Trigonal Mg4Ni3Ge from first principles

The starting structure is that of Li4Pt3Si (R32), with Pt replaced by Ni, Li replaced by Mg, and Si replaced by Ge.

VASP relaxed the atoms and the lattice in PBE, with PBE PAW potentials (Mg, Ni_pv, Ge_d), a 520 eV cutoff, Gaussian smearing of 0.1 eV and 5×5×5 k-points along the computed cell's own vectors. The spins are collinear and spin–orbit coupling is left out, so no moment has an orbital part. An atom's moment is the part within a sphere round it, so the atoms' moments needn't add up to the cell's.

Computing times, on virtual CPUs of a shared server
Method | k-points | Work | Runs | Total CPU time
PBE (VASP) | 5×5×5 | 1 cell of 16 atoms, relaxed | 5 | 77 min
A total includes any relaxation, mostly from another method's geometry, and further runs for band edges, spin states, other properties or references, whose cells and meshes can differ.

The PBE formation energy is against the pure elements, each relaxed by the same method, and has no fitted corrections. In a test on known compounds, such values lay typically 0.05 eV per atom from measured enthalpies, and over 0.18 in one case of ten. It doesn't show whether the crystal is stable against other compounds.

The crystal is trigonal, R32 (No. 155, hexagonal axes), with a = 7.077 Å, c = 16.705 Å. These and the sites are of the conventional cell, and the computed one has 16 atoms.

Element | Site | Position | Spin moment in PBE (μB)
Mg | 6c | 0, 0, 0.2700 | 0.00
Mg | 18f | 0.0865, 0.4310, 0.0841 | 0.00
Ni | 9e | 0, 0.6081, 1/2 | 0.00
Ni | 9d | 0, 0.7419, 0 | 0.00
Ge | 6c | 0, 0, 0.1004 | 0.00

Property | Method and value
Net spin moment of the 16-atom cell | PBE gives 0.00 μB
Formation energy | PBE gives −0.194 eV/atom
Volume | PBE gives 15.10 Å³ per atom

In PBE the state given has no atom with a moment of 0.1 μB or more, and no gap or one of under 0.1 eV. Its spins started with sizes of 1.5 μB on Ni. The crystal was first relaxed from a start with parallel spins, and two other patterns of signs were then tried at that geometry. Both ended with much the same moments as the first. An order that wasn't tried may lie lower. The relaxation kept the symmetry of the atoms and their starting spins. Any distortions of under 0.02 Å were then averaged out.